Orthorhombic V2RhCoGe2 from first principles

The starting structure is that of MnCoSi (Pnma), with Si replaced by Ge and half of the Co replaced by Rh and Mn replaced by V in one ordered arrangement.

The DFT code relaxed the cell in PBEsol, with the DFT code's soft PAW datasets, plane waves to 420 eV, Gaussian smearing of 0.1 eV. A copy was also relaxed with the machine-learned potential SevenNet-l3i5 and r2SCAN.

Computing times, on virtual CPUs of a shared Intel Xeon (Granite Rapids) server
Method | k-points | One run
PBEsol | 9×6×5 | 3.3 min on 2 CPUs
r2SCAN | 9×6×5 | 1.9 min on 4 CPUs
SevenNet-l3i5 | n/a | 1.2 s on 1 CPU
One run is the wall time to compute the 12-atom cell from scratch, at fixed geometry with those k-points, plus any analysis of its bands, orbitals and charges, which differs between methods.

The density of states is a broadened average over interpolated bands, and can be 20% or more from the value at the Fermi level itself. The properties listed below are for a state with no moment on Co.

Method | Formation energy (eV/atom) | Volume per atom (Å³) | Density of states within 0.4 eV of E_F (states/eV per atom)
PBEsol | −0.392 | 13.26 | 0.94
SevenNet-l3i5 | −0.372 | 13.72 | n/a
r2SCAN | −0.316 | 13.44 | 0.80

It has no band gap in PBEsol, and the states at the Fermi level are mainly V d and Co d.

At 0 K, SevenNet-l3i5 finds almost no stiffness against one strain.

The crystal is orthorhombic (Pmn21). Its primitive cell in POSCAR format:
V2RhCoGe2
1.0
3.7159 0 0
0 6.0321 0
0 0 7.0979
V Co Ge Rh
4 2 4 2
Direct
0 0.2758 0.3125
0.5 0.2117 0.6867
0 0.7883 0.1867
0.5 0.7242 0.8125
0 0.8963 0.5598
0.5 0.1037 0.0598
0.5 0.0045 0.3775
0 0.5014 0.6223
0.5 0.4986 0.1223
0 0.9955 0.8775
0.5 0.6118 0.4411
0 0.3882 0.9411